Relaxed structures: In2Ga2SSe3

In In2Ga2SSe3, every In atom was replaced by Na, Ag or Tl. Each began in the structure of In2Ga2SSe3, and the atoms and the lattice relaxed within its symmetry.

In2Ga2SSe3 (R3m), relaxed in r2SCAN+D3(BJ) (our DFT code):
{"group": "R3m", "cell": {"a": 3.836, "c": 49.187}, "sites": [["Ga", "3a", 0, 0, 0.0297], ["Ga", "3a", 0, 0, 0.4696], ["In", "3a", 0, 0, 0.5228], ["In", "3a", 0, 0, 0.9766], ["S", "3a", 0, 0, 0.7835], ["Se", "3a", 0, 0, 0.2822], ["Se", "3a", 0, 0, 0.3858], ["Se", "3a", 0, 0, 0.8838]]}

In2Ga2SSe3 (R3m), relaxed in rVV10 (our DFT code):
{"group": "R3m", "cell": {"a": 3.929, "c": 48.813}, "sites": [["Ga", "3a", 0, 0, 0.0303], ["Ga", "3a", 0, 0, 0.4689], ["In", "3a", 0, 0, 0.5235], ["In", "3a", 0, 0, 0.9758], ["S", "3a", 0, 0, 0.7824], ["Se", "3a", 0, 0, 0.2808], ["Se", "3a", 0, 0, 0.3871], ["Se", "3a", 0, 0, 0.8851]]}

In2Ga2SSe3 (R3m), relaxed in BEEF-vdW (VASP):
{"group": "R3m", "cell": {"a": 3.932, "c": 52.17}, "sites": [["Ga", "3a", 0, 0, 0.0286], ["Ga", "3a", 0, 0, 0.4707], ["In", "3a", 0, 0, 0.5221], ["In", "3a", 0, 0, 0.9773], ["S", "3a", 0, 0, 0.7855], ["Se", "3a", 0, 0, 0.2843], ["Se", "3a", 0, 0, 0.3839], ["Se", "3a", 0, 0, 0.8817]]}

In2Ga2SSe3 (R3m), relaxed in LDA (CP2K):
{"group": "R3m", "cell": {"a": 3.803, "c": 47.936}, "sites": [["Ga", "3a", 0, 0, 0.0303], ["Ga", "3a", 0, 0, 0.469], ["In", "3a", 0, 0, 0.5229], ["In", "3a", 0, 0, 0.9765], ["S", "3a", 0, 0, 0.7821], ["Se", "3a", 0, 0, 0.2811], ["Se", "3a", 0, 0, 0.3873], ["Se", "3a", 0, 0, 0.8848]]}

Na2Ga2SSe3 (R3m), unstable to distortion according to a learned potential, relaxed in rVV10 (our DFT code):
{"group": "R3m", "cell": {"a": 3.834, "c": 50.31}, "sites": [["Ga", "3a", 0, 0, 0.5332], ["Ga", "3a", 0, 0, 0.9674], ["Na", "3a", 0, 0, 0.0264], ["Na", "3a", 0, 0, 0.4742], ["S", "3a", 0, 0, 0.2213], ["Se", "3a", 0, 0, 0.103], ["Se", "3a", 0, 0, 0.6098], ["Se", "3a", 0, 0, 0.7307]]}

Na2Ga2SSe3 (R3m), unstable to distortion according to a learned potential, relaxed in BEEF-vdW (VASP):
{"group": "R3m", "cell": {"a": 3.864, "c": 51.014}, "sites": [["Ga", "3a", 0, 0, 0.0317], ["Ga", "3a", 0, 0, 0.4676], ["Na", "3a", 0, 0, 0.5268], ["Na", "3a", 0, 0, 0.9728], ["S", "3a", 0, 0, 0.7803], ["Se", "3a", 0, 0, 0.269], ["Se", "3a", 0, 0, 0.3885], ["Se", "3a", 0, 0, 0.8974]]}

Na2Ga2SSe3 (R3m), unstable to distortion according to a learned potential, relaxed in LDA (CP2K):
{"group": "R3m", "cell": {"a": 3.655, "c": 49.512}, "sites": [["Ga", "3a", 0, 0, 0.5336], ["Ga", "3a", 0, 0, 0.9671], ["Na", "3a", 0, 0, 0.0245], ["Na", "3a", 0, 0, 0.4759], ["S", "3a", 0, 0, 0.2223], ["Se", "3a", 0, 0, 0.102], ["Se", "3a", 0, 0, 0.6089], ["Se", "3a", 0, 0, 0.7316]]}

Ag2Ga2SSe3 (R3m), unstable to distortion according to a learned potential, relaxed in rVV10 (our DFT code):
{"group": "R3m", "cell": {"a": 3.755, "c": 46.974}, "sites": [["Ag", "3a", 0, 0, 0.5267], ["Ag", "3a", 0, 0, 0.9732], ["Ga", "3a", 0, 0, 0.0273], ["Ga", "3a", 0, 0, 0.4723], ["S", "3a", 0, 0, 0.7828], ["Se", "3a", 0, 0, 0.2709], ["Se", "3a", 0, 0, 0.3869], ["Se", "3a", 0, 0, 0.8939]]}

Ag2Ga2SSe3 (R3m), unstable to distortion according to a learned potential, relaxed in BEEF-vdW (VASP):
{"group": "R3m", "cell": {"a": 3.759, "c": 48.778}, "sites": [["Ag", "3a", 0, 0, 0.5283], ["Ag", "3a", 0, 0, 0.9716], ["Ga", "3a", 0, 0, 0.0242], ["Ga", "3a", 0, 0, 0.4754], ["S", "3a", 0, 0, 0.787], ["Se", "3a", 0, 0, 0.2698], ["Se", "3a", 0, 0, 0.3827], ["Se", "3a", 0, 0, 0.8949]]}

Ag2Ga2SSe3 (R3m), unstable to distortion according to a learned potential, relaxed in LDA (CP2K):
{"group": "R3m", "cell": {"a": 3.611, "c": 45.76}, "sites": [["Ag", "3a", 0, 0, 0.5269], ["Ag", "3a", 0, 0, 0.973], ["Ga", "3a", 0, 0, 0.027], ["Ga", "3a", 0, 0, 0.4726], ["S", "3a", 0, 0, 0.7824], ["Se", "3a", 0, 0, 0.2706], ["Se", "3a", 0, 0, 0.3872], ["Se", "3a", 0, 0, 0.8943]]}

Tl2Ga2SSe3 (R3m), relaxed in rVV10 (our DFT code):
{"group": "R3m", "cell": {"a": 3.983, "c": 48.589}, "sites": [["Ga", "3a", 0, 0, 0.0312], ["Ga", "3a", 0, 0, 0.468], ["S", "3a", 0, 0, 0.7822], ["Se", "3a", 0, 0, 0.2788], ["Se", "3a", 0, 0, 0.3875], ["Se", "3a", 0, 0, 0.8869], ["Tl", "3a", 0, 0, 0.5233], ["Tl", "3a", 0, 0, 0.976]]}

Tl2Ga2SSe3 (R3m), relaxed in BEEF-vdW (VASP):
{"group": "R3m", "cell": {"a": 3.99, "c": 52.191}, "sites": [["Ga", "3a", 0, 0, 0.0293], ["Ga", "3a", 0, 0, 0.47], ["S", "3a", 0, 0, 0.7856], ["Se", "3a", 0, 0, 0.2828], ["Se", "3a", 0, 0, 0.3839], ["Se", "3a", 0, 0, 0.8831], ["Tl", "3a", 0, 0, 0.5218], ["Tl", "3a", 0, 0, 0.9775]]}

Tl2Ga2SSe3 (R3m), relaxed in LDA (CP2K):
{"group": "R3m", "cell": {"a": 3.85, "c": 47.491}, "sites": [["Ga", "3a", 0, 0, 0.0309], ["Ga", "3a", 0, 0, 0.4683], ["S", "3a", 0, 0, 0.782], ["Se", "3a", 0, 0, 0.279], ["Se", "3a", 0, 0, 0.3875], ["Se", "3a", 0, 0, 0.8868], ["Tl", "3a", 0, 0, 0.5229], ["Tl", "3a", 0, 0, 0.9764]]}

Ag2Ga2SSe3 (R3m), held on the lattice of In2Ga2SSe3, relaxed in r2SCAN+D3(BJ) (our DFT code):
{"group": "R3m", "cell": {"a": 3.837, "c": 49.186}, "sites": [["Ag", "3a", 0, 0, 0.0341], ["Ag", "3a", 0, 0, 0.4662], ["Ga", "3a", 0, 0, 0.5174], ["Ga", "3a", 0, 0, 0.9831], ["S", "3a", 0, 0, 0.2039], ["Se", "3a", 0, 0, 0.1055], ["Se", "3a", 0, 0, 0.6267], ["Se", "3a", 0, 0, 0.729]]}

Ag2Ga2SSe3 (R3m), held on the lattice of In2Ga2SSe3, relaxed in rVV10 (our DFT code):
{"group": "R3m", "cell": {"a": 3.93, "c": 48.789}, "sites": [["Ag", "3a", 0, 0, 0.5318], ["Ag", "3a", 0, 0, 0.9678], ["Ga", "3a", 0, 0, 0.0206], ["Ga", "3a", 0, 0, 0.4788], ["S", "3a", 0, 0, 0.7914], ["Se", "3a", 0, 0, 0.2715], ["Se", "3a", 0, 0, 0.378], ["Se", "3a", 0, 0, 0.8939]]}

Ag2Ga2SSe3 (R3m), held on the lattice of In2Ga2SSe3, relaxed in BEEF-vdW (VASP):
{"group": "R3m", "cell": {"a": 3.932, "c": 52.189}, "sites": [["Ag", "3a", 0, 0, 0.5353], ["Ag", "3a", 0, 0, 0.9644], ["Ga", "3a", 0, 0, 0.014], ["Ga", "3a", 0, 0, 0.4855], ["S", "3a", 0, 0, 0.7998], ["Se", "3a", 0, 0, 0.2697], ["Se", "3a", 0, 0, 0.3696], ["Se", "3a", 0, 0, 0.8956]]}

Ag2Ga2SSe3 (R3m), held on the lattice of In2Ga2SSe3, relaxed in LDA (CP2K):
{"group": "R3m", "cell": {"a": 3.803, "c": 47.923}, "sites": [["Ag", "3a", 0, 0, 0.5335], ["Ag", "3a", 0, 0, 0.9661], ["Ga", "3a", 0, 0, 0.0179], ["Ga", "3a", 0, 0, 0.4815], ["S", "3a", 0, 0, 0.7942], ["Se", "3a", 0, 0, 0.2709], ["Se", "3a", 0, 0, 0.3752], ["Se", "3a", 0, 0, 0.8947]]}
